Relaxed structures: La2Ag2Ti3O10

Hydrostatic pressure was applied to La2Ag2Ti3O10. The atoms and the lattice relaxed at each pressure.

La2Ag2Ti3O10 (I4/mmm), unstable to distortion according to a learned potential, relaxed in LDA (Quantum ESPRESSO):
{"group": "I4/mmm", "cell": {"a": 3.795, "c": 27.844}, "sites": [["Ag", "4e", 0, 0, 0.2906], ["La", "4e", 0, 0, 0.4245], ["O", "4c", 0, 0.5, 0], ["O", "4e", 0, 0, 0.0685], ["O", "4e", 0, 0, 0.2122], ["O", "8g", 0, 0.5, 0.1338], ["Ti", "2a", 0, 0, 0], ["Ti", "4e", 0, 0, 0.1498]]}

La2Ag2Ti3O10 (I4/mmm), at 2.5 GPa, relaxed in LDA (Quantum ESPRESSO):
{"group": "I4/mmm", "cell": {"a": 3.783, "c": 27.58}, "sites": [["Ag", "4e", 0, 0, 0.292], ["La", "4e", 0, 0, 0.4244], ["O", "4c", 0, 0.5, 0], ["O", "4e", 0, 0, 0.0689], ["O", "4e", 0, 0, 0.2135], ["O", "8g", 0, 0.5, 0.1344], ["Ti", "2a", 0, 0, 0], ["Ti", "4e", 0, 0, 0.1507]]}

La2Ag2Ti3O10 (I4/mmm), at 5 GPa, relaxed in LDA (Quantum ESPRESSO):
{"group": "I4/mmm", "cell": {"a": 3.771, "c": 27.365}, "sites": [["Ag", "4e", 0, 0, 0.293], ["La", "4e", 0, 0, 0.4243], ["O", "4c", 0, 0.5, 0], ["O", "4e", 0, 0, 0.0693], ["O", "4e", 0, 0, 0.2145], ["O", "8g", 0, 0.5, 0.1348], ["Ti", "2a", 0, 0, 0], ["Ti", "4e", 0, 0, 0.1514]]}

La2Ag2Ti3O10 (I4/mmm), at 7.5 GPa, relaxed in LDA (Quantum ESPRESSO):
{"group": "I4/mmm", "cell": {"a": 3.758, "c": 27.182}, "sites": [["Ag", "4e", 0, 0, 0.2938], ["La", "4e", 0, 0, 0.4242], ["O", "4c", 0, 0.5, 0], ["O", "4e", 0, 0, 0.0695], ["O", "4e", 0, 0, 0.2153], ["O", "8g", 0, 0.5, 0.1351], ["Ti", "2a", 0, 0, 0], ["Ti", "4e", 0, 0, 0.1519]]}

La2Ag2Ti3O10 (I4/mmm), at 10 GPa, relaxed in LDA (Quantum ESPRESSO):
{"group": "I4/mmm", "cell": {"a": 3.746, "c": 27.027}, "sites": [["Ag", "4e", 0, 0, 0.2945], ["La", "4e", 0, 0, 0.4242], ["O", "4c", 0, 0.5, 0], ["O", "4e", 0, 0, 0.0698], ["O", "4e", 0, 0, 0.216], ["O", "8g", 0, 0.5, 0.1353], ["Ti", "2a", 0, 0, 0], ["Ti", "4e", 0, 0, 0.1524]]}
